Relaxed structures: Zr2SSe3

The S and Se atoms of Zr2SSe3 were arranged in different patterns on the sites that they share. All patterns used one cell of 12 atoms with 8 of these sites, and the atoms and the lattice relaxed.

Zr2SSe3 (P-3m1), P-3m1 order with 25% unlike pairs, relaxed in rev-vdW-DF2 (Quantum ESPRESSO):
{"group": "P-3m1", "cell": {"a": 3.741, "c": 24.33}, "sites": [["S", "2d", "1/3", "2/3", 0.8125], ["Se", "2d", "1/3", "2/3", 0.0658], ["Se", "2d", "1/3", "2/3", 0.3116], ["Se", "2d", "1/3", "2/3", 0.5659], ["Zr", "1a", 0, 0, 0], ["Zr", "1b", 0, 0, 0.5], ["Zr", "2c", 0, 0, 0.2445]]}

Zr2SSe3 (P-3m1), P-3m1 order with 12% unlike pairs, relaxed in rev-vdW-DF2 (Quantum ESPRESSO):
{"group": "P-3m1", "cell": {"a": 3.741, "c": 24.322}, "sites": [["S", "2d", "1/3", "2/3", 0.9398], ["Se", "2d", "1/3", "2/3", 0.1843], ["Se", "2d", "1/3", "2/3", 0.4388], ["Se", "2d", "1/3", "2/3", 0.693], ["Zr", "2c", 0, 0, 0.1173], ["Zr", "2c", 0, 0, 0.3729]]}
